Relaxed structures from a DFT study of interstitial Si in GeO2 (P3121)

They can include metastable forms and reference structures, such as a clean host or a free molecule. Learned potentials proposed many of the starting structures, and made any amorphous part.

A periodic cell (Ge54O108Si, charge +2), relaxed in r2SCAN:
163
Lattice="7.4813 -4.3193 -11.3487 0 8.6387 -11.3487 7.4813 4.3193 11.3487" pbc="T T T"
O 8.122 5.757 -18.278
O 7.915 2.707 -17.531
Ge 6.256 2.394 -17.027
O 5.656 3.993 -16.561
O 3.645 5.736 -15.678
O 6.055 1.416 -15.56
O 8.698 5.659 -15.485
Ge 4.645 4.379 -15.159
Ge 9.665 4.25 -15.056
Ge 7.058 0.076 -15.024
O 6.171 7.292 -14.75
O 8.598 2.929 -14.599
O 11.118 7.263 -14.644
O 5.64 4.755 -13.754
O 10.713 4.6 -13.682
O 8.036 0.377 -13.567
Ge 6.286 6.324 -13.272
Ge 11.297 6.201 -13.234
Ge 8.675 1.973 -13.113
O 5.425 1.829 -12.767
O 2.981 6.165 -12.796
O 7.923 6.013 -12.718
O 10.335 1.643 -12.64
O 5.455 7.201 -11.972
O 7.83 2.77 -11.784
O 10.466 6.873 -11.833
Ge 3.782 7.008 -11.477
Ge 11.297 2.377 -11.356
Ge 6.116 2.676 -11.377
Ge 13.778 6.779 -11.389
Ge 8.796 6.637 -11.32
O 5.477 4.297 -11.035
O 3.071 8.571 -11.003
O 10.707 3.953 -10.853
O 13.127 8.336 -10.865
O 8.154 -0.41 -10.798
O 8.266 8.25 -10.847
O 8.566 5.529 -9.954
O 3.612 6.101 -9.965
O 9.034 -2.479 -9.917
O 11.213 1.335 -9.927
O 5.748 1.852 -9.869
O 13.6 5.782 -9.943
Ge 4.57 4.679 -9.566
Ge 9.649 4.226 -9.466
Ge 7.253 8.706 -9.481
Ge 12.111 8.574 -9.439
Ge 2.302 8.839 -9.443
Si 8.131 -1.115 -9.312
O 8.749 2.748 -9.077
O 3.373 3.487 -9.015
O 11.069 7.231 -8.994
O 6.175 7.41 -8.994
O 6.738 -1.834 -8.946
Ge 5.321 0.412 -8.882
O 1.09 7.676 -8.94
O 3.247 0.803 -8.338
O 8.55 -0.035 -8.204
O 5.627 4.821 -8.159
O 3.384 9.081 -8.093
O 8.272 9.099 -8.092
O 10.61 4.616 -8.037
O 13.086 8.801 -7.961
Ge 8.992 1.643 -7.734
Ge 3.599 2.434 -7.644
Ge 11.273 6.181 -7.577
Ge 6.333 6.341 -7.603
Ge 1.286 6.474 -7.626
Ge 6.431 -2.715 -7.417
O 5.264 1.862 -7.229
O 2.961 6.186 -7.169
O 10.614 1.543 -7.088
O 7.99 6.048 -7.108
O 12.938 5.932 -7.046
O 7.98 2.261 -6.43
O 5.568 -1.669 -6.291
O 10.586 -1.716 -6.153
O 10.489 6.928 -6.182
O 5.495 7.027 -6.209
O 13.013 2.617 -6.142
O 2.935 2.93 -6.123
Ge 6.339 2.321 -5.847
Ge 3.895 -1.859 -5.72
Ge 11.336 2.34 -5.676
Ge 8.812 6.723 -5.697
Ge 3.819 6.772 -5.744
Ge 8.949 -2.032 -5.593
Ge 1.284 2.559 -5.6
O 8.247 -0.452 -5.271
O 3.264 -0.277 -5.263
O 5.863 3.939 -5.349
O 10.652 3.902 -5.247
O 3.144 8.286 -5.163
O 8.202 8.299 -5.207
O 0.623 4.083 -5.061
O 6.129 1.237 -4.478
O 3.694 5.615 -4.416
O 11.135 1.31 -4.254
O 1.194 1.406 -4.277
O 8.606 5.632 -4.324
O 6.202 10.041 -4.251
Ge 4.796 4.324 -3.982
Ge 2.233 0.045 -3.857
Ge 7.221 -0.029 -3.896
Ge 12.159 -0.042 -3.778
Ge 9.672 4.322 -3.838
Ge 7.203 8.668 -3.799
O 3.817 2.925 -3.544
O 8.649 2.967 -3.366
O 6.11 7.364 -3.358
O 13.55 3.001 -3.252
O 11.035 7.4 -3.334
O 8.188 0.365 -2.469
O 5.713 4.689 -2.518
O 13.167 0.331 -2.368
O 3.251 0.409 -2.448
O 10.671 4.725 -2.438
O 8.219 9.056 -2.405
Ge 3.989 1.963 -2.087
Ge 8.85 1.913 -1.966
Ge 6.286 6.266 -1.989
Ge 11.238 6.32 -1.952
Ge 13.735 1.913 -1.875
Ge 8.782 10.657 -1.941
O 5.609 1.72 -1.477
O 7.968 6.092 -1.506
O 0.48 1.633 -1.414
O 10.511 1.677 -1.414
O 5.501 10.342 -1.416
O 3.108 2.835 -0.795
O 5.462 6.911 -0.571
O 8.086 2.63 -0.536
O 10.429 6.967 -0.517
O 7.964 11.358 -0.539
Ge 1.453 2.61 -0.368
O 12.969 2.597 -0.443
Ge 6.405 2.425 -0.062
Ge 8.729 6.824 -0.1
Ge 11.286 2.342 0.02
O 5.76 3.992 0.407
O 8.111 8.378 0.428
O 10.767 3.956 0.559
O 8.507 5.721 1.276
O 6.211 1.39 1.351
O 11.134 1.342 1.469
Ge 9.581 4.447 1.78
Ge 4.851 4.377 1.872
Ge 7.15 8.759 1.865
O 3.812 3.061 2.416
O 8.623 3.142 2.423
O 6.133 7.429 2.395
O 5.906 4.745 3.233
O 8.204 9.215 3.2
Ge 4.013 1.999 3.81
Ge 8.872 2.023 3.773
Ge 6.375 6.352 3.772
O 10.573 1.854 4.18
O 5.676 1.747 4.28
O 8.072 6.233 4.256
O 8.114 2.703 5.216
Ge 6.443 2.456 5.71
O 5.713 3.989 6.165
O 8.63 3.076 7.996

A periodic cell (Ge54O108Si, charge +4), relaxed in r2SCAN:
163
Lattice="7.4813 -4.3193 -11.3487 0 8.6387 -11.3487 7.4813 4.3193 11.3487" pbc="T T T"
O 8.13 2.487 -17.506
Ge 6.453 2.261 -17.045
O 5.885 3.879 -16.565
O 6.137 1.317 -15.581
O 8.744 5.592 -15.606
O 4.102 5.672 -15.589
Ge 4.891 4.14 -15.142
Ge 9.776 4.23 -15.106
Ge 7.12 -0.041 -15.035
O 6.087 7.252 -14.807
O 11.226 7.21 -14.668
O 8.665 2.956 -14.618
O 8.164 0.321 -13.666
O 5.903 4.57 -13.74
O 10.762 4.614 -13.698
Ge 8.836 1.885 -13.222
Ge 6.362 6.145 -13.168
Ge 11.417 6.183 -13.237
O 8.061 6.189 -12.827
O 5.486 1.668 -12.738
O 3.081 6.089 -12.717
O 5.531 7.095 -11.971
O 10.59 6.92 -11.854
O 8.002 2.564 -11.808
Ge 6.308 2.432 -11.382
Ge 3.866 6.904 -11.371
Ge 8.922 6.739 -11.35
Ge 8.777 -1.973 -11.249
O 5.728 4.047 -10.965
O 10.752 3.911 -10.891
O 7.916 -0.486 -10.797
O 8.382 8.318 -10.8
O 13.249 8.289 -10.784
O 3.267 8.453 -10.808
O 8.659 5.587 -10.04
O 11.116 1.293 -9.94
O 6.034 1.443 -9.899
O 13.675 5.707 -9.867
O 3.835 5.9 -9.918
O 8.639 -2.966 -9.793
Ge 9.735 4.293 -9.505
Ge 4.854 4.544 -9.518
Ge 7.071 0.122 -9.419
Ge 12.171 8.6 -9.436
Ge 2.273 8.682 -9.355
Ge 7.451 8.742 -9.358
O 8.683 2.956 -9.007
O 3.723 3.249 -9.032
O 1.265 7.305 -8.934
O 11.166 7.283 -8.892
O 6.38 7.438 -8.865
O 5.83 -1.048 -8.504
O 10.725 4.632 -8.081
O 5.905 4.734 -8.128
O 8.073 0.378 -8.013
O 3.294 8.999 -7.95
O 13.15 9.066 -7.987
O 8.582 9.188 -8.05
Ge 8.84 1.93 -7.595
Ge 3.656 2.271 -7.634
Ge 1.477 6.179 -7.588
Ge 11.4 6.161 -7.536
Ge 6.511 6.292 -7.534
Ge 6.434 -2.476 -7.406
Ge 4.412 -0.491 -7.368
O 3.155 5.945 -7.103
O 13.094 5.927 -7.101
O 8.188 6.051 -7.082
O 8.087 -2.584 -6.987
O 10.44 1.584 -7.004
O 5.114 1.298 -6.945
O 7.807 2.591 -6.306
O 10.67 -1.668 -6.167
O 12.977 2.604 -6.172
O 2.891 2.69 -6.154
O 5.522 -1.447 -6.082
O 5.634 6.853 -6.112
O 10.66 6.855 -6.088
Ge 6.235 2.226 -5.691
Ge 3.936 6.67 -5.689
Ge 9.06 -1.967 -5.597
Ge 11.329 2.299 -5.643
Ge 1.219 2.354 -5.636
Ge 8.966 6.69 -5.63
O 5.411 3.714 -5.35
O 10.638 3.856 -5.205
O 3.284 8.226 -5.184
O 8.338 8.26 -5.151
O 8.324 -0.418 -5.14
O 0.606 3.897 -5.118
O 3.691 -0.393 -4.711
Si 4.776 -1.571 -4.555
O 1.236 1.206 -4.31
O 6.131 1.15 -4.315
O 3.668 5.62 -4.288
O 8.655 5.602 -4.27
O 11.174 1.238 -4.246
O 6.346 10.022 -4.224
Ge 12.256 -0.069 -3.767
Ge 7.337 0.001 -3.771
Ge 4.637 4.243 -3.817
Ge 9.668 4.251 -3.791
Ge 7.301 8.619 -3.766
Ge 2.292 0.013 -3.609
O 8.645 2.876 -3.326
O 6.169 7.348 -3.318
O 11.179 7.287 -3.319
O 8.783 11.57 -3.29
O 3.629 2.933 -3.217
O 13.592 2.923 -3.206
O 5.821 4.613 -2.566
O 10.679 4.63 -2.388
O 8.094 0.341 -2.254
O 13.196 0.291 -2.311
O 8.319 8.951 -2.348
O 3.149 0.426 -2.134
Ge 6.333 6.202 -1.988
Ge 8.824 1.923 -1.854
Ge 11.298 6.205 -1.913
Ge 13.818 1.856 -1.815
Ge 8.863 10.544 -1.844
Ge 3.807 2.014 -1.715
O 8.015 6.002 -1.483
O 10.488 1.603 -1.392
O 3.022 5.936 -1.398
O 5.597 10.295 -1.355
O 0.533 1.64 -1.323
O 5.488 1.72 -1.286
O 10.485 6.984 -0.557
O 8.052 2.673 -0.463
O 5.535 6.812 -0.539
O 8.053 11.294 -0.47
O 12.997 2.527 -0.391
O 2.937 2.771 -0.377
Ge 8.779 6.85 -0.15
Ge 11.306 2.294 -0.001
Ge 3.867 6.644 -0.016
Ge 6.387 11.031 0.041
Ge 6.385 2.404 0.074
O 8.133 8.376 0.405
O 10.733 3.912 0.462
O 5.742 3.979 0.497
O 8.669 5.837 1.323
O 11.14 1.321 1.466
O 6.335 1.375 1.5
Ge 9.543 4.387 1.64
Ge 4.704 4.303 1.89
Ge 7.208 8.651 1.896
O 3.763 2.896 2.377
O 8.533 3.196 2.389
O 6.172 7.309 2.363
O 10.704 4.927 3.061
O 8.338 8.934 3.232
O 5.679 4.674 3.312
Ge 4.043 1.903 3.808
Ge 9.007 2.187 3.771
Ge 6.309 6.245 3.764
O 10.763 2.471 4.09
O 5.71 1.686 4.323
O 7.987 5.978 4.267
O 8.207 2.724 5.232
Ge 6.526 2.423 5.716
O 5.84 3.971 6.199

A periodic cell (Ge54O108Si), relaxed in r2SCAN:
163
Lattice="7.4813 -4.3193 -11.3487 0 8.6387 -11.3487 7.4813 4.3193 11.3487" pbc="T T T"
O 8.048 2.563 -17.482
Ge 6.365 2.376 -17.003
O 5.727 3.942 -16.518
O 6.154 1.292 -15.623
O 3.636 5.619 -15.584
O 8.581 5.72 -15.626
Ge 9.608 4.375 -15.167
Ge 7.233 -0.011 -15.143
Ge 4.722 4.317 -15.112
O 8.405 3.154 -14.72
O 6.16 7.346 -14.594
O 11.147 7.38 -14.592
O 8.25 0.423 -13.762
O 10.636 4.756 -13.787
O 5.706 4.711 -13.703
Ge 8.756 2.062 -13.38
Ge 11.359 6.254 -13.259
Ge 6.323 6.279 -13.195
O 5.579 1.681 -12.706
O 3.041 6.017 -12.734
O 7.996 5.987 -12.723
O 8.073 2.586 -11.829
O 10.567 6.836 -11.794
O 5.499 6.97 -11.792
Ge 6.392 2.41 -11.318
Ge 8.892 6.59 -11.332
Ge 3.817 6.727 -11.314
Ge 8.5 -2.044 -11.07
O 5.76 3.993 -10.878
O 13.151 8.195 -10.865
O 7.927 -0.42 -10.762
O 10.85 3.623 -10.771
O 3.099 8.249 -10.828
O 8.317 8.157 -10.79
O 8.746 5.453 -9.989
O 8.171 -3.278 -9.865
O 3.664 5.635 -9.933
O 13.655 5.583 -9.941
O 6.141 1.46 -9.843
Ge 9.807 4.158 -9.464
Ge 4.728 4.319 -9.476
Ge 7.275 8.507 -9.411
Ge 2.079 8.647 -9.438
Ge 12.186 8.573 -9.438
Ge 7.058 0.061 -9.308
O 8.768 2.835 -8.951
O 3.704 2.961 -9.017
O 6.249 7.161 -8.953
O 1.152 7.242 -8.933
O 11.148 7.239 -8.95
O 5.993 -1.252 -8.825
O 10.785 4.592 -8.058
O 3.137 9.195 -8.143
O 8.203 0.318 -7.98
O 5.712 4.612 -8.035
O 8.246 8.948 -8.008
O 13.182 8.977 -8.036
Ge 3.928 1.937 -7.598
Ge 11.366 6.18 -7.555
Ge 6.298 -2.411 -7.518
Ge 8.899 1.857 -7.494
Ge 1.382 6.202 -7.545
Ge 6.369 6.156 -7.508
O 7.999 -2.574 -7.094
O 5.6 1.665 -7.086
O 13.045 5.998 -7.069
O 3.083 6.071 -7.13
O 10.607 1.632 -7.007
O 8.043 5.919 -7.023
O 3.161 2.719 -6.212
O 10.54 6.875 -6.157
O 5.551 6.958 -6.159
O 5.53 -1.772 -6.063
O 8.123 2.604 -6.12
O 13.114 2.732 -6.086
O 10.504 -1.718 -6.049
Ge 8.8 -1.878 -5.678
Ge 6.425 2.382 -5.696
Ge 8.87 6.664 -5.651
Ge 3.859 6.751 -5.704
Ge 3.838 -1.937 -5.617
Ge 1.532 2.44 -5.619
Ge 11.454 2.42 -5.617
O 5.927 4.028 -5.306
O 8.163 -0.313 -5.193
O 10.704 3.949 -5.193
O 0.805 3.981 -5.173
O 8.23 8.235 -5.191
O 3.167 8.277 -5.189
O 3.238 -0.356 -5.14
O 3.673 5.583 -4.401
O 6.214 1.375 -4.268
O 6.147 9.93 -4.299
O 1.274 1.412 -4.211
O 11.232 1.372 -4.222
O 8.698 5.647 -4.216
Ge 4.799 4.312 -3.98
Ge 9.739 4.308 -3.751
Ge 7.218 8.63 -3.797
Ge 7.213 0.026 -3.737
Ge 12.243 0.008 -3.749
Ge 2.282 0.055 -3.707
O 3.92 2.829 -3.658
O 13.667 2.998 -3.262
O 6.192 7.292 -3.275
O 11.197 7.276 -3.278
O 8.688 2.995 -3.243
O 8.684 11.702 -3.24
O 5.699 4.636 -2.481
O 8.33 0.331 -2.399
O 13.288 0.349 -2.367
O 10.789 4.65 -2.373
O 8.243 9.017 -2.416
O 3.297 0.468 -2.339
Ge 4.115 2.029 -2.069
Ge 8.91 1.905 -1.873
Ge 13.871 1.929 -1.877
Ge 6.413 6.16 -1.943
Ge 11.391 6.228 -1.873
O 3.023 6.529 -1.921
Ge 8.855 10.581 -1.889
O 5.761 1.395 -1.584
O 10.584 1.681 -1.389
O 0.592 1.784 -1.36
O 8.071 5.926 -1.409
O 5.545 10.279 -1.421
O 5.527 6.65 -0.493
O 10.539 6.905 -0.483
O 8.016 11.219 -0.472
O 13.058 2.533 -0.426
O 8.069 2.555 -0.446
Ge 3.783 6.506 -0.333
Si 3.794 3.378 -0.172
Ge 6.409 2.086 -0.089
Ge 11.373 2.336 0.047
O 3.172 4.854 0.01
Ge 8.868 6.647 0.002
Ge 6.346 10.963 0.005
O 5.335 3.442 0.36
O 2.77 2.306 0.468
O 10.753 3.91 0.529
O 8.185 8.203 0.457
O 6.211 1.14 1.376
O 11.141 1.267 1.429
O 8.68 5.596 1.407
Ge 9.733 4.284 1.926
Ge 7.245 8.595 1.904
O 8.688 2.955 2.408
Ge 4.29 5.06 2.516
O 6.251 7.274 2.482
O 3.58 3.405 2.684
O 10.747 4.685 3.317
O 8.292 8.943 3.286
O 5.781 4.739 3.527
Ge 8.852 1.896 3.809
Ge 3.805 2.081 3.794
Ge 6.52 6.274 3.919
O 5.468 1.699 4.265
O 10.527 1.699 4.309
O 8.196 6.027 4.348
O 8.011 2.573 5.202
Ge 6.322 2.368 5.652
O 5.753 3.941 6.202

A periodic cell (Ge54O108Si, charge +1, atomic moments summing to 0.8 μB), relaxed in r2SCAN:
163
Lattice="7.4813 -4.3193 -11.3487 0 8.6387 -11.3487 7.4813 4.3193 11.3487" pbc="T T T"
O 7.936 5.932 -18.281
O 8.015 2.56 -17.54
Ge 6.344 2.371 -17.022
O 5.742 3.958 -16.546
O 6.192 1.338 -15.594
O 3.665 5.643 -15.587
O 8.609 5.574 -15.518
Ge 7.25 0.015 -15.13
Ge 4.733 4.317 -15.136
Ge 9.711 4.274 -15.082
O 11.015 7.257 -14.669
O 8.691 2.92 -14.621
O 6.16 7.309 -14.637
O 8.253 0.3 -13.704
O 5.752 4.667 -13.735
O 10.727 4.667 -13.689
Ge 6.387 6.235 -13.253
Ge 8.941 1.856 -13.241
Ge 11.265 6.278 -13.213
O 5.573 1.639 -12.765
O 3.044 5.968 -12.728
O 8.059 6.031 -12.747
O 8.122 2.497 -11.816
O 5.565 6.893 -11.836
O 10.482 7.05 -11.832
Ge 6.448 2.248 -11.36
Ge 11.389 2.674 -11.438
Ge 3.912 6.603 -11.324
Ge 8.809 6.771 -11.327
O 10.592 4.182 -10.977
O 8.14 8.333 -10.879
Ge 7.222 -3.077 -10.837
O 5.853 3.788 -10.779
O 3.257 8.127 -10.731
O 13.353 8.25 -10.733
O 8.735 -0.758 -10.23
O 6.335 1.017 -10.1
O 3.767 5.51 -9.954
O 11.323 1.808 -9.923
O 13.637 5.532 -9.91
O 8.598 5.735 -9.909
O 8.391 -3.627 -9.661
Ge 9.635 4.37 -9.494
Ge 7.132 8.707 -9.475
Ge 4.804 4.204 -9.425
Ge 12.127 8.613 -9.413
Ge 7.4 -0.08 -9.27
Ge 2.206 8.194 -9.32
O 8.603 3.023 -8.994
O 1.31 6.706 -9.004
O 11.168 7.213 -9.03
O 6.087 7.378 -8.968
O 6.313 -1.439 -8.923
O 3.725 2.905 -8.933
O 10.644 4.668 -8.066
O 8.182 9.012 -8.083
O 5.79 4.678 -8.042
O 13.081 8.985 -7.984
O 8.14 0.488 -7.798
O 3.062 8.372 -7.753
Ge 11.31 6.213 -7.558
Ge 6.323 6.293 -7.586
Ge 3.84 1.873 -7.505
Ge 8.786 2.103 -7.494
Ge 6.288 -2.442 -7.449
Ge 1.376 5.925 -7.421
Ge 3.638 10.01 -7.403
O 10.456 1.804 -7.072
O 12.977 5.983 -7.055
O 7.997 6.092 -7.08
O 5.366 10.11 -7.114
O 5.527 1.723 -7.028
O 3.008 5.661 -6.83
O 10.434 -1.897 -6.167
O 12.994 2.608 -6.204
O 5.47 6.944 -6.186
O 10.5 6.999 -6.206
O 5.435 -1.634 -6.148
O 2.95 2.513 -6.131
O 7.957 2.821 -6.116
Ge 1.266 2.308 -5.665
Ge 11.327 2.44 -5.681
Ge 8.828 6.779 -5.687
Ge 8.781 -1.996 -5.557
Ge 3.771 -1.903 -5.62
Ge 6.303 2.457 -5.621
Ge 3.838 6.638 -5.612
O 0.742 3.927 -5.19
O 10.745 4.019 -5.164
O 8.237 8.366 -5.201
O 8.245 -0.389 -5.107
O 3.168 -0.333 -5.111
O 5.568 3.964 -5.109
O 3.236 8.241 -5.142
O 11.072 1.35 -4.309
O 6.151 1.353 -4.251
O 8.672 5.722 -4.279
O 6.106 9.995 -4.294
O 1.133 1.371 -4.156
O 3.698 5.739 -4.097
Ge 12.028 -0.067 -3.902
Ge 7.184 0.024 -3.754
Ge 9.694 4.379 -3.788
Ge 7.193 8.694 -3.814
Ge 2.215 0.063 -3.674
Ge 4.686 4.363 -3.632
O 13.665 2.989 -3.355
O 6.232 7.291 -3.38
O 8.637 3.045 -3.327
O 11.197 7.286 -3.306
O 8.677 11.658 -3.231
O 3.605 3.097 -3.06
O 13.099 0.28 -2.541
O 8.176 0.417 -2.354
O 10.69 4.7 -2.361
O 8.144 9.046 -2.363
O 3.241 0.419 -2.282
O 5.795 4.741 -2.314
Ge 13.801 1.814 -2.081
Ge 8.807 1.997 -1.918
Ge 11.383 6.249 -1.888
Ge 6.406 6.34 -1.902
Ge 8.86 10.569 -1.86
Ge 3.886 1.963 -1.739
O 10.487 1.708 -1.46
O 3.126 6.013 -1.351
O 8.065 6.081 -1.374
O 5.469 10.402 -1.375
O 5.592 1.8 -1.349
O 0.316 1.339 -1.201
O 12.989 2.47 -0.597
O 5.566 7.236 -0.624
O 8.086 2.729 -0.485
O 10.591 6.969 -0.482
O 8.014 11.247 -0.451
O 3.073 2.491 -0.277
Ge 11.297 2.378 -0.06
Ge 6.41 2.566 0.034
Ge 8.919 6.734 0.024
Ge 6.369 10.893 0.043
O 10.789 3.955 0.502
O 5.828 4.165 0.475
O 8.302 8.298 0.557
Si 2.798 3.024 1.208
O 11.16 1.302 1.344
O 6.177 1.477 1.417
O 8.75 5.669 1.423
Ge 4.551 4.519 1.709
Ge 9.747 4.305 1.896
Ge 7.235 8.528 1.948
O 3.132 1.922 2.333
O 8.686 2.977 2.337
O 6.226 7.142 2.313
O 5.474 4.631 3.243
O 10.749 4.61 3.32
O 8.098 8.717 3.482
Ge 8.773 1.949 3.772
Ge 6.27 6.12 3.758
O 10.423 1.716 4.339
O 7.909 5.809 4.361
O 7.833 2.653 5.085
Ge 6.179 2.316 5.571
O 5.484 3.873 6.006

A periodic cell (Ge54O108Si, charge +3, atomic moments summing to 0.8 μB), relaxed in r2SCAN:
163
Lattice="7.4813 -4.3193 -11.3487 0 8.6387 -11.3487 7.4813 4.3193 11.3487" pbc="T T T"
O 8.1 5.946 -18.359
O 8.079 2.716 -17.491
Ge 6.417 2.434 -17.003
O 5.757 3.987 -16.496
O 8.685 5.577 -15.594
O 3.672 5.651 -15.624
O 6.291 1.407 -15.545
Ge 7.185 -0.025 -15.134
Ge 9.724 4.244 -15.125
Ge 4.703 4.319 -15.11
O 8.679 2.878 -14.662
O 6.119 7.221 -14.686
O 11.109 7.235 -14.649
O 10.65 4.604 -13.667
O 5.63 4.69 -13.654
O 8.225 0.316 -13.559
Ge 11.283 6.192 -13.222
Ge 6.244 6.282 -13.183
Ge 8.803 2.059 -13.129
O 5.459 1.693 -12.737
O 7.907 6.004 -12.681
O 2.99 6.156 -12.699
Ge 8.767 -1.01 -12.306
O 5.437 7.142 -11.863
O 7.875 2.715 -11.804
O 10.462 6.904 -11.837
Ge 6.173 2.551 -11.373
Ge 13.77 6.755 -11.38
Ge 11.364 2.408 -11.303
Ge 8.797 6.67 -11.312
Ge 3.755 6.992 -11.346
O 10.709 3.97 -10.853
O 5.601 4.137 -10.904
O 13.109 8.323 -10.892
O 3.068 8.562 -10.888
O 8.152 -0.262 -10.838
O 8.273 8.283 -10.836
O 11.231 1.353 -9.897
O 5.926 1.491 -9.946
O 8.634 5.597 -9.91
O 13.621 5.75 -9.936
O 3.627 5.955 -9.912
O 8.853 -2.453 -9.659
Ge 5.126 -0.042 -9.645
Ge 4.647 4.598 -9.48
Si 8.25 -0.982 -9.369
Ge 9.714 4.294 -9.422
Ge 12.156 8.614 -9.441
Ge 7.268 8.692 -9.449
Ge 2.223 8.96 -9.386
O 8.762 2.865 -8.994
O 3.595 3.266 -8.954
O 6.231 7.367 -8.959
O 11.151 7.293 -8.91
O 1.125 7.658 -8.918
O 6.634 -1.242 -8.847
O 3.597 0.572 -8.456
O 8.789 0.055 -8.268
O 5.721 4.781 -8.095
O 0.797 4.906 -8.114
O 13.223 9.04 -8.09
O 8.313 9.052 -8.066
O 10.756 4.656 -8.042
O 3.352 9.092 -8.043
Ge 9.091 1.713 -7.703
Ge 3.972 2.203 -7.617
Ge 6.439 6.303 -7.567
Ge 1.41 6.479 -7.619
Ge 11.384 6.213 -7.523
Ge 6.424 -2.455 -7.447
O 5.605 1.748 -7.19
O 3.078 6.158 -7.153
O 10.754 1.656 -7.135
O 8.102 6.018 -7.08
O 13.067 6.014 -7.025
O 8.192 2.262 -6.282
O 5.552 -1.597 -6.2
O 3.134 2.625 -6.151
O 5.62 6.98 -6.159
O 10.621 -1.687 -6.126
O 13.14 2.64 -6.087
O 10.586 6.919 -6.12
Ge 6.521 2.288 -5.76
Ge 11.44 2.364 -5.67
Ge 3.938 6.727 -5.721
Ge 8.903 6.698 -5.657
Ge 8.969 -1.995 -5.616
Ge 3.895 -1.905 -5.638
Ge 1.459 2.419 -5.645
O 5.975 3.896 -5.275
O 8.249 -0.455 -5.188
O 3.257 -0.333 -5.185
O 10.759 3.911 -5.183
O 8.29 8.27 -5.161
O 0.859 3.978 -5.058
O 3.292 8.26 -5.148
O 6.187 1.245 -4.376
O 3.782 5.566 -4.399
O 11.185 1.296 -4.284
O 1.216 1.355 -4.269
O 8.687 5.615 -4.277
O 6.235 9.962 -4.227
Ge 4.879 4.273 -3.937
Ge 7.177 -0.105 -3.83
Ge 12.158 -0.086 -3.8
Ge 2.239 0.002 -3.774
Ge 9.705 4.263 -3.812
Ge 7.263 8.611 -3.765
O 3.835 2.914 -3.506
O 8.631 2.931 -3.376
O 13.535 3.074 -3.255
O 6.196 7.284 -3.328
O 11.131 7.29 -3.336
O 8.653 11.648 -3.308
O 8.108 0.304 -2.383
O 13.139 0.331 -2.368
O 3.215 0.422 -2.361
O 5.742 4.646 -2.436
O 10.67 4.638 -2.37
O 8.25 9.003 -2.348
Ge 8.742 1.879 -1.97
Ge 3.921 1.995 -2.008
Ge 13.7 1.914 -1.925
Ge 6.341 6.222 -1.931
Ge 11.27 6.236 -1.936
Ge 8.803 10.61 -1.882
O 10.428 1.606 -1.482
O 0.442 1.866 -1.466
O 8.01 6.026 -1.399
O 5.485 10.323 -1.408
O 5.51 1.713 -1.337
O 2.929 5.961 -1.253
O 2.981 2.968 -0.835
O 8.056 2.627 -0.52
O 12.883 2.596 -0.493
O 5.515 6.942 -0.546
O 10.502 6.91 -0.488
O 7.949 11.346 -0.524
Ge 11.206 2.228 -0.068
Ge 6.38 2.437 0.017
Ge 8.801 6.821 -0.048
O 10.805 3.911 0.546
O 5.805 4.03 0.481
O 8.207 8.379 0.477
O 6.244 1.408 1.439
O 8.636 5.744 1.377
O 11.124 1.353 1.454
Ge 9.625 4.413 1.849
Ge 4.863 4.396 1.932
Ge 7.225 8.776 1.901
O 3.865 3.038 2.42
O 6.226 7.425 2.424
O 8.698 3.104 2.478
O 5.918 4.758 3.293
Ge 4.029 1.987 3.83
Ge 8.911 1.957 3.832
Ge 6.456 6.351 3.803
O 10.618 1.808 4.232
O 8.162 6.151 4.238
O 5.691 1.716 4.308
O 8.142 2.655 5.252
Ge 6.47 2.388 5.744
O 5.773 3.936 6.203

A periodic cell (Ge24O48Si, charge +2), relaxed in r2SCAN:
73
Lattice="-4.9875 -8.6387 0 -9.9751 0 0 0 0 -11.3487" pbc="T T T"
Ge -1.241 -1.892 -11.296
Ge -3.741 -6.275 -11.246
O -9.358 -4.561 -10.904
O -6.933 -0.316 -10.873
O -4.223 -4.63 -10.844
O -1.82 -0.295 -10.824
O -9.014 -7.18 -10.062
O -13.954 -7.357 -9.856
O -6.298 -2.832 -9.95
O -11.264 -2.864 -9.825
Ge -7.972 -8.483 -9.577
Ge -5.193 -4.109 -9.47
Ge -12.821 -8.629 -9.385
Ge -10.28 -4.269 -9.418
O -6.338 -5.379 -9.027
O -3.941 -1.177 -8.975
O -11.36 -5.554 -8.899
O -8.801 -1.35 -8.708
O -6.948 -7.941 -8.178
O -4.145 -3.821 -8.076
O -11.764 -8.239 -8.04
O -9.176 -4.041 -8.036
Ge -11.112 -6.676 -7.559
Ge -6.135 -6.399 -7.646
Ge -3.536 -2.234 -7.599
Ge -8.411 -2.582 -7.468
O -4.475 -6.752 -7.153
O -1.831 -2.153 -7.217
Ge -0.776 -0.667 -7.187
O -9.427 -6.96 -7.143
O -6.731 -2.743 -7.057
O -6.936 -5.943 -6.156
O -11.905 -6.077 -6.092
O -4.321 -1.666 -6.116
O -9.237 -2.055 -5.934
Ge -8.572 -6.415 -5.705
Ge -3.625 -6.246 -5.674
Ge -5.958 -2.013 -5.622
O -6.725 -0.477 -5.183
O -4.223 -4.712 -5.079
O -9.234 -4.953 -5.015
O -1.213 -0.659 -4.789
Si -10.131 -1.879 -4.598
O -8.639 -7.68 -4.492
O -13.849 -7.474 -4.396
O -6.293 -3.041 -4.231
O -10.975 -3.112 -4.047
Ge -7.741 -0.057 -3.833
Ge -5.308 -4.413 -3.716
Ge -2.618 -0.215 -3.731
Ge -10.231 -4.653 -3.615
O -3.678 -1.557 -3.354
O -8.931 -1.475 -3.401
O -6.331 -5.79 -3.323
O -11.47 -5.814 -3.21
O -11.903 -8.435 -2.312
O -9.169 -4.171 -2.262
O -4.394 -4.04 -2.252
O -6.821 -8.348 -2.239
Ge -11.285 -6.858 -1.777
Ge -6.193 -6.748 -1.84
Ge -8.725 -2.544 -1.795
Ge -3.696 -2.481 -1.847
O -9.55 -6.911 -1.483
O -7.028 -2.578 -1.421
O -4.524 -6.953 -1.327
O -2.05 -2.725 -1.268
O -9.57 -1.638 -0.566
O -4.542 -1.577 -0.579
O -7.052 -5.96 -0.517
O -12.015 -6.144 -0.359
Ge -8.752 -6.121 -0.112
Ge -6.198 -1.826 -0.043
